Relaxed structures: La2C3

Biaxial strain was applied to La2C3 in the (001) plane. Positive strain is tensile. The atoms and the rest of the lattice relaxed, so that the only stress is the imposed one.

La2C3 (I-43d), -1.6% biaxial strain in the (001) plane, relaxed in PBE:
{"group": "I-42d", "cell": {"a": 8.681, "c": 8.915}, "sites": [["C", "8c", 0, 0, 0.4252], ["C", "8d", 0.0495, 0.75, 0.125], ["C", "8d", 0.202, 0.75, 0.125], ["La", "16e", 0.0522, 0.6976, 0.4281]]}

La2C3 (I-43d), -0.8% biaxial strain in the (001) plane, relaxed in PBE:
{"group": "I-42d", "cell": {"a": 8.751, "c": 8.867}, "sites": [["C", "8c", 0, 0, 0.425], ["C", "8d", 0.0496, 0.75, 0.125], ["C", "8d", 0.2011, 0.75, 0.125], ["La", "16e", 0.0523, 0.6976, 0.4277]]}

La2C3 (I-43d), +0.8% biaxial strain in the (001) plane, relaxed in PBE:
{"group": "I-42d", "cell": {"a": 8.892, "c": 8.778}, "sites": [["C", "8c", 0, 0, 0.4246], ["C", "8d", 0.05, 0.75, 0.125], ["C", "8d", 0.1994, 0.75, 0.125], ["La", "16e", 0.0525, 0.6977, 0.427]]}

La2C3 (I-43d), +1.6% biaxial strain in the (001) plane, relaxed in PBE:
{"group": "I-42d", "cell": {"a": 8.963, "c": 8.736}, "sites": [["C", "8c", 0, 0, 0.4243], ["C", "8d", 0.0503, 0.75, 0.125], ["C", "8d", 0.1987, 0.75, 0.125], ["La", "16e", 0.0527, 0.6976, 0.4266]]}

La2C3 (I-43d), +1.6% biaxial strain in the (001) plane, other dimensions held, relaxed in PBE:
{"group": "I-42d", "cell": {"a": 8.963, "c": 8.822}, "sites": [["C", "8c", 0, 0, 0.425], ["C", "8d", 0.0506, 0.75, 0.125], ["C", "8d", 0.1989, 0.75, 0.125], ["La", "16e", 0.0524, 0.6978, 0.4267]]}
